Relaxed structures: CaNiO3

Films of CaNiO3 with (11-20) faces were cut to different thicknesses. Each has the bulk's composition, and bare surfaces. Indices refer to the conventional cell of the ordered crystal (R-3c). The in-plane lattice was held at the bulk's, and all atoms relaxed.

CaNiO3 (R-3c), relaxed in PBEsol:
{"group": "R-3c", "cell": {"a": 5.304, "c": 12.301}, "sites": [["Ca", "6a", 0, 0, 0.25], ["Ni", "6b", 0, 0, 0], ["O", "18e", 0, 0.4253, 0.25]]}

The (11-20) surface of CaNiO3 (R-3c), 5.3 Å film, relaxed in r2SCAN:
20
Lattice="5.1382 0.0181 0 -0.355 7.3734 0 0 0 17.9074" pbc="T T F"
O 0.958 3.786 6.663
O 3.647 7.292 6.663
Ca -0.089 1.843 7.192
O 2.48 1.852 7.239
Ca -0.266 5.53 7.587
Ni 2.714 0.078 7.828
Ni 2.246 3.627 7.828
O 2.303 5.539 8.025
O 0.967 0.229 8.476
O 3.994 3.475 8.476
O 3.536 0.239 9.431
O 1.425 3.466 9.431
O -0.266 5.53 9.882
Ni 0.145 0.069 10.08
Ni 4.815 3.636 10.08
Ca 2.303 5.539 10.321
O -0.089 1.843 10.669
Ca 2.48 1.852 10.715
O 3.527 3.795 11.245
O 1.078 7.283 11.245

The (11-20) surface of CaNiO3 (R-3c), 5.3 Å film, relaxed in PBEsol:
20
Lattice="5.1175 0.0002 0 -0.3792 7.3602 0 0 0 17.9074" pbc="T T F"
O 0.935 3.776 6.669
O 3.614 7.265 6.669
Ca -0.095 1.84 7.178
O 2.464 1.84 7.228
Ca -0.284 5.52 7.583
Ni 2.702 0.073 7.838
Ni 2.225 3.607 7.838
O 2.274 5.52 8.04
O 0.963 0.219 8.436
O 3.965 3.462 8.436
O 3.522 0.219 9.472
O 1.406 3.462 9.472
O -0.284 5.52 9.868
Ni 0.144 0.073 10.069
Ni 4.784 3.607 10.069
Ca 2.274 5.52 10.324
O -0.095 1.84 10.68
Ca 2.464 1.84 10.729
O 3.493 3.776 11.238
O 1.055 7.264 11.238

The (11-20) surface of CaNiO3 (R-3c), 8.0 Å film, relaxed in r2SCAN:
30
Lattice="5.1382 0.0181 0 -0.355 7.3734 0 0 0 20.5592" pbc="T T F"
O 0.899 3.74 6.665
O 3.706 7.338 6.665
O 2.48 1.852 7.256
Ca -0.089 1.843 7.405
Ca -0.266 5.53 7.553
Ni 2.721 0.073 7.793
Ni 2.239 3.632 7.793
O 2.303 5.539 7.787
O 1.008 0.243 8.666
O 3.953 3.462 8.666
O 3.557 0.203 9.354
O 1.404 3.501 9.354
O -0.266 5.53 9.844
Ca 2.303 5.539 10.146
Ni 0 0 10.28
Ni -0.177 3.687 10.28
Ca 2.48 1.852 10.414
O -0.089 1.843 10.715
O 3.379 3.89 11.205
O 1.227 7.188 11.205
O 0.83 3.929 11.893
O 3.775 7.149 11.893
O 2.48 1.852 12.772
Ni 2.544 3.76 12.766
Ni 2.062 7.318 12.766
Ca -0.089 1.843 13.006
Ca -0.266 5.53 13.155
O 2.303 5.539 13.304
O 1.077 0.053 13.894
O 3.884 3.651 13.894

The (11-20) surface of CaNiO3 (R-3c), 8.0 Å film, relaxed in PBEsol:
30
Lattice="5.1175 0.0002 0 -0.3792 7.3602 0 0 0 20.5592" pbc="T T F"
O 0.877 3.729 6.67
O 3.672 7.312 6.67
O 2.464 1.84 7.224
Ca -0.095 1.84 7.389
Ca -0.284 5.52 7.543
Ni 2.705 0.069 7.8
Ni 2.223 3.611 7.8
O 2.274 5.52 7.775
O 1.004 0.251 8.64
O 3.924 3.429 8.64
O 3.541 0.199 9.37
O 1.387 3.482 9.37
O -0.284 5.52 9.818
Ca 2.274 5.52 10.128
Ni 0 0 10.28
Ni -0.19 3.68 10.28
Ca 2.464 1.84 10.431
O -0.095 1.84 10.741
O 3.351 3.879 11.189
O 1.198 7.162 11.189
O 0.814 3.931 11.919
O 3.735 7.109 11.919
O 2.464 1.84 12.784
Ni 2.516 3.749 12.759
Ni 2.033 7.291 12.759
Ca -0.095 1.84 13.016
Ca -0.284 5.52 13.171
O 2.274 5.52 13.335
O 1.066 0.049 13.889
O 3.861 3.632 13.889

The (11-20) surface of CaNiO3 (R-3c), 10.6 Å film, relaxed in r2SCAN:
40
Lattice="5.1382 0.0181 0 -0.355 7.3734 0 0 0 23.2111" pbc="T T F"
O 0.908 3.74 6.664
O 3.698 7.339 6.664
O 2.48 1.852 7.275
Ca -0.089 1.843 7.402
Ca -0.266 5.53 7.558
Ni 2.719 0.058 7.794
Ni 2.242 3.646 7.794
O 2.303 5.539 7.806
O 1.011 0.22 8.642
O 3.95 3.485 8.642
O 3.547 0.17 9.346
O 1.414 3.535 9.346
O -0.266 5.53 9.85
Ni 0.028 0.004 10.227
Ni 4.933 3.7 10.227
Ca 2.303 5.539 10.267
Ca 2.48 1.852 10.395
O -0.089 1.843 10.584
O 3.456 3.924 11.362
O 1.149 7.154 11.362
O 0.887 3.915 11.849
O 3.719 7.163 11.849
O 2.48 1.852 12.627
Ca -0.089 1.843 12.816
Ca -0.266 5.53 12.944
Ni 2.597 0.013 12.984
Ni 2.363 3.691 12.984
O 2.303 5.539 13.362
O 0.978 0.161 13.865
O 3.983 3.544 13.865
O 3.58 0.229 14.569
O 1.381 3.476 14.569
Ni 0.149 0.049 15.417
Ni 4.811 3.655 15.417
O -0.266 5.53 15.405
Ca 2.303 5.539 15.654
Ca 2.48 1.852 15.809
O -0.089 1.843 15.936
O 3.477 3.749 16.547
O 1.128 7.33 16.547

The (11-20) surface of CaNiO3 (R-3c), 10.6 Å film, relaxed in PBEsol:
40
Lattice="5.1175 0.0002 0 -0.3792 7.3602 0 0 0 23.2111" pbc="T T F"
O 0.883 3.726 6.67
O 3.665 7.315 6.67
O 2.464 1.84 7.251
Ca -0.095 1.84 7.385
Ca -0.284 5.52 7.542
Ni 2.706 0.054 7.808
Ni 2.222 3.626 7.808
O 2.274 5.52 7.772
O 1.008 0.22 8.607
O 3.919 3.46 8.607
O 3.528 0.152 9.37
O 1.4 3.528 9.37
O -0.284 5.52 9.819
Ni 0.035 0.006 10.216
Ni 4.893 3.674 10.216
Ca 2.274 5.52 10.272
Ca 2.464 1.84 10.407
O -0.095 1.84 10.589
O 3.435 3.925 11.368
O 1.114 7.116 11.368
O 0.876 3.925 11.843
O 3.672 7.116 11.843
O 2.464 1.84 12.623
Ca -0.095 1.84 12.804
Ca -0.284 5.52 12.939
Ni 2.594 0.006 12.995
Ni 2.334 3.674 12.995
O 2.274 5.52 13.392
O 0.97 0.152 13.841
O 3.958 3.529 13.841
O 3.567 0.22 14.604
O 1.361 3.46 14.604
Ni 0.147 0.054 15.403
Ni 4.781 3.627 15.403
O -0.284 5.52 15.439
Ca 2.274 5.52 15.669
Ca 2.464 1.84 15.826
O -0.095 1.84 15.961
O 3.442 3.726 16.541
O 1.107 7.315 16.541
